Ir2B3C (Pmn21)

Ir2B3C was modelled from Ru2B3C (Pmn21; itself made from RuB2 by substitution) by replacing Ru by Ir.

How was it computed?
We optimised the atoms and lattice with plane-wave PBE in VASP, keeping the symmetry. For comparison we relaxed it with the machine-learned potential PET-OMat-S.

Computing times, on virtual CPUs of a shared server
Method | k-points | One run
PBE (VASP) | 11×4×7 | 3.5 min on 1 CPU
r2SCAN+rVV10 (VASP) | 11×4×7 | 4.5 min on 2 CPUs
PET-OMat-S | n/a | under 1 s on 1 CPU
One run is the wall time to compute the 12-atom cell from scratch, at fixed geometry with those k-points, plus any analysis of its bands, orbitals and charges, which differs between methods.

A machine-learned potential finds that this structure, once disturbed, distorts and gains at least 40 meV per atom. The density of states is a broadened average over interpolated bands, and can be 20% or more from the value at the Fermi level itself. The formation energy's elemental references include diamond-cubic C.

What does the calculation predict?
Property | PBE | PET-OMat-S
Formation energy (eV/atom) | 0.112 | 0.126
Volume per atom (Å³) | 10.23 | 10.50
Density of states within 0.4 eV of E_F (states/eV per atom) | 0.35 | n/a

It has no band gap in PBE, and the states at the Fermi level are mainly Ir d.

What is known of its stability?
At 0 K, PET-OMat-S finds it unstable against strain. In PBE it is unstable against its elements.

Where are the atoms?
The crystal is orthorhombic (Pmn21). Its primitive cell in extended XYZ format, in Å:
12
Lattice="2.7997 0 0 0 9.195 0 0 0 4.7687" pbc="T T T"
B 0 4.619 3.695
B 1.4 4.576 1.311
B 0 0.623 3.998
B 1.4 8.559 3.428
B 0 0.636 1.043
B 1.4 8.572 1.613
C 1.4 4.539 2.901
C 0 4.656 0.517
Ir 0 2.505 0.141
Ir 1.4 6.69 2.525
Ir 0 7.864 0.143
Ir 1.4 1.331 2.527